Relaxed structures: LaPtAuGa2

In LaPtAuGa2, every Ga atom was replaced by Al, Zn, Cd or Pb. Each began in the structure of LaPtAuGa2, and the atoms and the lattice relaxed within its symmetry.

LaPtAuGa2 (P4/nmm), relaxed in PBEsol (Quantum ESPRESSO):
{"group": "P4/nmm", "origin": 2, "cell": {"a": 4.38, "c": 10.271}, "sites": [["Au", "2a", 0.25, 0.75, 0], ["Ga", "2b", 0.25, 0.75, 0.5], ["Ga", "2c", 0.25, 0.25, 0.1379], ["La", "2c", 0.25, 0.25, 0.7409], ["Pt", "2c", 0.25, 0.25, 0.3758]]}

LaPtAuGa2 (P4/nmm), relaxed in MS-PBEl (VASP):
{"group": "P4/nmm", "origin": 2, "cell": {"a": 4.41, "c": 10.269}, "sites": [["Au", "2a", 0.25, 0.75, 0], ["Ga", "2b", 0.25, 0.75, 0.5], ["Ga", "2c", 0.25, 0.25, 0.1373], ["La", "2c", 0.25, 0.25, 0.7409], ["Pt", "2c", 0.25, 0.25, 0.3763]]}

LaPtAuAl2 (P4/nmm), relaxed in PBEsol (Quantum ESPRESSO):
{"group": "P4/nmm", "origin": 2, "cell": {"a": 4.37, "c": 10.343}, "sites": [["Al", "2b", 0.25, 0.75, 0.5], ["Al", "2c", 0.25, 0.25, 0.1359], ["Au", "2a", 0.25, 0.75, 0], ["La", "2c", 0.25, 0.25, 0.7434], ["Pt", "2c", 0.25, 0.25, 0.3738]]}

LaPtAuZn2 (P4/nmm), relaxed in r2SCAN (VASP):
{"group": "P4/nmm", "origin": 2, "cell": {"a": 4.263, "c": 10.991}, "sites": [["Au", "2a", 0.25, 0.75, 0], ["La", "2c", 0.25, 0.25, 0.7405], ["Pt", "2c", 0.25, 0.25, 0.3653], ["Zn", "2b", 0.25, 0.75, 0.5], ["Zn", "2c", 0.25, 0.25, 0.1364]]}

LaPtAuCd2 (P4/nmm), relaxed in r2SCAN (VASP):
{"group": "P4/nmm", "origin": 2, "cell": {"a": 4.161, "c": 13.241}, "sites": [["Au", "2a", 0.25, 0.75, 0], ["Cd", "2b", 0.25, 0.75, 0.5], ["Cd", "2c", 0.25, 0.25, 0.1413], ["La", "2c", 0.25, 0.25, 0.7244], ["Pt", "2c", 0.25, 0.25, 0.3477]]}

LaPtAuPb2 (P4/nmm), unstable to distortion according to a learned potential, relaxed in r2SCAN (VASP):
{"group": "P4/nmm", "origin": 2, "cell": {"a": 4.758, "c": 11.202}, "sites": [["Au", "2a", 0.25, 0.75, 0], ["La", "2c", 0.25, 0.25, 0.7613], ["Pb", "2b", 0.25, 0.75, 0.5], ["Pb", "2c", 0.25, 0.25, 0.1377], ["Pt", "2c", 0.25, 0.25, 0.3738]]}

LaPtAuPb2 (P4/nmm), unstable to distortion according to a learned potential, relaxed in MS-PBEl (VASP):
{"group": "P4/nmm", "origin": 2, "cell": {"a": 4.723, "c": 11.204}, "sites": [["Au", "2a", 0.25, 0.75, 0], ["La", "2c", 0.25, 0.25, 0.7606], ["Pb", "2b", 0.25, 0.75, 0.5], ["Pb", "2c", 0.25, 0.25, 0.1371], ["Pt", "2c", 0.25, 0.25, 0.3725]]}

LaPtAuAl2 (P4/nmm), held on the lattice of LaPtAuGa2, relaxed in PBEsol (Quantum ESPRESSO):
{"group": "P4/nmm", "origin": 2, "cell": {"a": 4.38, "c": 10.271}, "sites": [["Al", "2b", 0.25, 0.75, 0.5], ["Al", "2c", 0.25, 0.25, 0.1357], ["Au", "2a", 0.25, 0.75, 0], ["La", "2c", 0.25, 0.25, 0.7437], ["Pt", "2c", 0.25, 0.25, 0.3744]]}

LaPtAuAl2 (P4/nmm), held on the lattice of LaPtAuGa2, relaxed in r2SCAN (VASP):
{"group": "P4/nmm", "origin": 2, "cell": {"a": 4.423, "c": 10.321}, "sites": [["Al", "2b", 0.25, 0.75, 0.5], ["Al", "2c", 0.25, 0.25, 0.1357], ["Au", "2a", 0.25, 0.75, 0], ["La", "2c", 0.25, 0.25, 0.744], ["Pt", "2c", 0.25, 0.25, 0.3751]]}
